Relaxed structures: ZnHgSe2

A uniaxial stress strained ZnHgSe2 along [001]. Positive strain is tensile. Indices refer to the conventional cell of the ordered crystal (Cm). The atoms and the rest of the lattice relaxed, so that the only stress is the imposed one.

ZnHgSe2 (Cm), relaxed in SOGGA11 (VASP):
{"group": "Cm", "cell": {"a": 15.758, "b": 4.291, "c": 7.499, "beta": 117.52}, "sites": [["Hg", "2a", 0.2611, 0, 0.9357], ["Hg", "2a", 0.4932, 0, 0.8178], ["Se", "2a", 0.1883, 0.5, 0.0378], ["Se", "2a", 0.1911, 0, 0.5172], ["Se", "2a", 0.4275, 0.5, 0.5699], ["Se", "2a", 0.4557, 0, 0.1392], ["Zn", "2a", 0.0095, 0, 0.344], ["Zn", "2a", 0.2435, 0.5, 0.4085]]}

ZnHgSe2 (Cm), relaxed in TPSSh (VASP):
{"group": "Cm", "cell": {"a": 15.526, "b": 4.189, "c": 7.298, "beta": 117.5}, "sites": [["Hg", "2a", 0.2588, 0, 0.9238], ["Hg", "2a", 0.497, 0, 0.826], ["Se", "2a", 0.1891, 0, 0.5114], ["Se", "2a", 0.19, 0.5, 0.0389], ["Se", "2a", 0.4287, 0.5, 0.5743], ["Se", "2a", 0.452, 0, 0.1384], ["Zn", "2a", 0.0071, 0, 0.3439], ["Zn", "2a", 0.2473, 0.5, 0.4133]]}

ZnHgSe2 (Cm), -1% uniaxial strain along [001], relaxed in r2SCAN (our DFT code):
{"group": "Cm", "cell": {"a": 15.457, "b": 4.178, "c": 7.197, "beta": 117.07}, "sites": [["Hg", "2a", 0.2603, 0, 0.9248], ["Hg", "2a", 0.4979, 0, 0.8257], ["Se", "2a", 0.1882, 0, 0.5094], ["Se", "2a", 0.1899, 0.5, 0.0371], ["Se", "2a", 0.4275, 0.5, 0.5749], ["Se", "2a", 0.4521, 0, 0.1403], ["Zn", "2a", 0.0072, 0, 0.3449], ["Zn", "2a", 0.2469, 0.5, 0.413]]}

ZnHgSe2 (Cm), -1% uniaxial strain along [001], relaxed in PBEsol (our DFT code):
{"group": "Cm", "cell": {"a": 15.362, "b": 4.155, "c": 7.142, "beta": 117.19}, "sites": [["Hg", "2a", 0.2598, 0, 0.9255], ["Hg", "2a", 0.4972, 0, 0.8256], ["Se", "2a", 0.1888, 0, 0.51], ["Se", "2a", 0.1894, 0.5, 0.0359], ["Se", "2a", 0.428, 0.5, 0.575], ["Se", "2a", 0.4518, 0, 0.1397], ["Zn", "2a", 0.0078, 0, 0.3448], ["Zn", "2a", 0.2472, 0.5, 0.4134]]}

ZnHgSe2 (Cm), +1% uniaxial strain along [001], relaxed in r2SCAN (our DFT code):
{"group": "Cm", "cell": {"a": 15.469, "b": 4.14, "c": 7.342, "beta": 117.64}, "sites": [["Hg", "2a", 0.2581, 0, 0.9214], ["Hg", "2a", 0.4977, 0, 0.8272], ["Se", "2a", 0.1888, 0, 0.5127], ["Se", "2a", 0.1904, 0.5, 0.0427], ["Se", "2a", 0.429, 0.5, 0.5728], ["Se", "2a", 0.4516, 0, 0.1359], ["Zn", "2a", 0.0065, 0, 0.3427], ["Zn", "2a", 0.2479, 0.5, 0.4145]]}

ZnHgSe2 (Cm), +1% uniaxial strain along [001], relaxed in PBEsol (our DFT code):
{"group": "Cm", "cell": {"a": 15.378, "b": 4.115, "c": 7.286, "beta": 117.75}, "sites": [["Hg", "2a", 0.2581, 0, 0.923], ["Hg", "2a", 0.4972, 0, 0.8264], ["Se", "2a", 0.1893, 0, 0.5139], ["Se", "2a", 0.19, 0.5, 0.0416], ["Se", "2a", 0.4291, 0.5, 0.5726], ["Se", "2a", 0.4515, 0, 0.135], ["Zn", "2a", 0.007, 0, 0.3428], ["Zn", "2a", 0.2477, 0.5, 0.4147]]}

ZnHgSe2 (Cm), +2% uniaxial strain along [001], relaxed in r2SCAN (our DFT code):
{"group": "Cm", "cell": {"a": 15.474, "b": 4.122, "c": 7.415, "beta": 117.93}, "sites": [["Hg", "2a", 0.257, 0, 0.92], ["Hg", "2a", 0.4977, 0, 0.8278], ["Se", "2a", 0.1891, 0, 0.5143], ["Se", "2a", 0.1907, 0.5, 0.0454], ["Se", "2a", 0.4297, 0.5, 0.5718], ["Se", "2a", 0.4514, 0, 0.1339], ["Zn", "2a", 0.0062, 0, 0.3417], ["Zn", "2a", 0.2483, 0.5, 0.4151]]}

ZnHgSe2 (Cm), +2% uniaxial strain along [001], relaxed in PBEsol (our DFT code):
{"group": "Cm", "cell": {"a": 15.384, "b": 4.096, "c": 7.358, "beta": 118.03}, "sites": [["Hg", "2a", 0.2573, 0, 0.9218], ["Hg", "2a", 0.4972, 0, 0.8268], ["Se", "2a", 0.1895, 0, 0.5156], ["Se", "2a", 0.1903, 0.5, 0.0442], ["Se", "2a", 0.4297, 0.5, 0.5715], ["Se", "2a", 0.4514, 0, 0.1328], ["Zn", "2a", 0.0066, 0, 0.3418], ["Zn", "2a", 0.248, 0.5, 0.4153]]}

ZnHgSe2 (Cm), +2% uniaxial strain along [001], relaxed in SOGGA11 (VASP):
{"group": "Cm", "cell": {"a": 15.789, "b": 4.256, "c": 7.65, "beta": 118.11}, "sites": [["Hg", "2a", 0.2611, 0, 0.937], ["Hg", "2a", 0.4936, 0, 0.8162], ["Se", "2a", 0.1885, 0.5, 0.0423], ["Se", "2a", 0.1912, 0, 0.5205], ["Se", "2a", 0.4276, 0.5, 0.5666], ["Se", "2a", 0.4561, 0, 0.1349], ["Zn", "2a", 0.0088, 0, 0.3427], ["Zn", "2a", 0.2431, 0.5, 0.4098]]}

ZnHgSe2 (Cm), +2% uniaxial strain along [001], relaxed in TPSSh (VASP):
{"group": "Cm", "cell": {"a": 15.536, "b": 4.151, "c": 7.444, "beta": 118.05}, "sites": [["Hg", "2a", 0.257, 0, 0.9214], ["Hg", "2a", 0.497, 0, 0.8266], ["Se", "2a", 0.1896, 0, 0.5151], ["Se", "2a", 0.1907, 0.5, 0.0446], ["Se", "2a", 0.4299, 0.5, 0.572], ["Se", "2a", 0.4517, 0, 0.1337], ["Zn", "2a", 0.0062, 0, 0.3414], ["Zn", "2a", 0.248, 0.5, 0.4151]]}

ZnHgSe2 (Cm), +2% uniaxial strain along [001], relaxed in LDA (CP2K):
{"group": "Cm", "cell": {"a": 15.265, "b": 4.06, "c": 7.296, "beta": 117.99}, "sites": [["Hg", "2a", 0.2571, 0, 0.9207], ["Hg", "2a", 0.4972, 0, 0.8276], ["Se", "2a", 0.1894, 0, 0.5149], ["Se", "2a", 0.1903, 0.5, 0.0441], ["Se", "2a", 0.4296, 0.5, 0.5714], ["Se", "2a", 0.4513, 0, 0.1334], ["Zn", "2a", 0.0068, 0, 0.3424], ["Zn", "2a", 0.2483, 0.5, 0.4154]]}

ZnHgSe2 (Cm), +2% uniaxial strain along [001], other dimensions held, relaxed in r2SCAN (our DFT code):
{"group": "Cm", "cell": {"a": 15.53, "b": 4.159, "c": 7.415, "beta": 117.83}, "sites": [["Hg", "2a", 0.257, 0, 0.9204], ["Hg", "2a", 0.4975, 0, 0.8278], ["Se", "2a", 0.1892, 0, 0.5132], ["Se", "2a", 0.1907, 0.5, 0.0438], ["Se", "2a", 0.4298, 0.5, 0.5733], ["Se", "2a", 0.4513, 0, 0.135], ["Zn", "2a", 0.0063, 0, 0.3419], ["Zn", "2a", 0.2483, 0.5, 0.4146]]}

ZnHgSe2 (Cm), +2% uniaxial strain along [001], other dimensions held, relaxed in PBEsol (our DFT code):
{"group": "Cm", "cell": {"a": 15.436, "b": 4.135, "c": 7.358, "beta": 117.93}, "sites": [["Hg", "2a", 0.2571, 0, 0.9219], ["Hg", "2a", 0.4971, 0, 0.8271], ["Se", "2a", 0.1895, 0, 0.5143], ["Se", "2a", 0.1904, 0.5, 0.0427], ["Se", "2a", 0.4299, 0.5, 0.5733], ["Se", "2a", 0.4513, 0, 0.1341], ["Zn", "2a", 0.0066, 0, 0.3419], ["Zn", "2a", 0.2481, 0.5, 0.4148]]}
